Tetragonal CaMgYZn from first principles

The starting structure is a calculated one from the Alexandria database (agm005193779).

r2SCAN: meta-GGA DFT (our DFT code), gave the structure
HSE06: hybrid DFT (our DFT code), at the r2SCAN geometry
PBEsol: plane-wave DFT (our DFT code), relaxed for itself
PET-OMAD-S: machine-learned potential, relaxed for itself

Computing times, on virtual CPUs of a shared AMD EPYC server
Method | k-points | One run
r2SCAN (our DFT code) | 11×11×5 | 39 s on 1 CPU
r2SCAN (VASP) | 11×11×5 | not given
PBEsol (our DFT code) | 11×11×5 | 22 s on 1 CPU
SCAN+rVV10 (VASP) | 11×11×5 | not given
r2SCAN+SOC (our DFT code) | 11×11×5 | 87 s on 1 CPU
HSE06 (our DFT code) | 10×10×5 | 96 s on 4 CPUs
HSE12s (our DFT code) | 10×10×5 | 74 s on 4 CPUs
PET-OMAD-S | n/a | under 1 s on 1 CPU
One run is the wall time to compute the 4-atom cell from scratch, at fixed geometry with those k-points, plus any analysis of its bands, orbitals and charges, which differs between methods.

The Fermi velocity is from interpolated bands, which at times puts it 10 to 20% too low. HSE06 tends to make a metal's bands too wide and its moments too large, so a GGA is often nearer to measurement. The density of states is a broadened average over interpolated bands, and can be 20% or more from the value at the Fermi level itself.

data_CaMgYZn
_symmetry_space_group_name_H-M 'P4mm'
_symmetry_Int_Tables_number 99
_cell_length_a 3.621
_cell_length_b 3.621
_cell_length_c 8.053
_cell_angle_alpha 90
_cell_angle_beta 90
_cell_angle_gamma 90
loop_
_atom_site_label
_atom_site_fract_x
_atom_site_fract_y
_atom_site_fract_z
Mg1 0.5 0.5 0.7176
Ca1 0 0 0.0052
Zn1 0.5 0.5 0.2384
Y1 0 0 0.4434

At 0 K, PBEsol finds no imaginary vibration at the zone centre.

Property | r2SCAN | HSE06 | PBEsol | PET-OMAD-S
Formation energy (eV/atom) | −0.208 | n/a | −0.187 | −0.196
Volume per atom (Å³) | 26.40 | n/a | 25.48 | 25.29
Bulk modulus (GPa) | n/a | n/a | 39 | 38
Density of states at E_F (states/eV per atom) | 0.76 | 0.63 | 0.88 | n/a
Shear modulus (GPa) | n/a | n/a | 22 | 22
Debye temperature from elasticity (K) | n/a | n/a | 277 | 279
Highest phonon at Γ (cm⁻¹) | n/a | n/a | 208 | 211
Mean Fermi velocity (10⁵ m/s) | 3.3 | 3.9 | 2.8 | n/a

It has no band gap in r2SCAN. It has none in HSE06 or HSE12s either.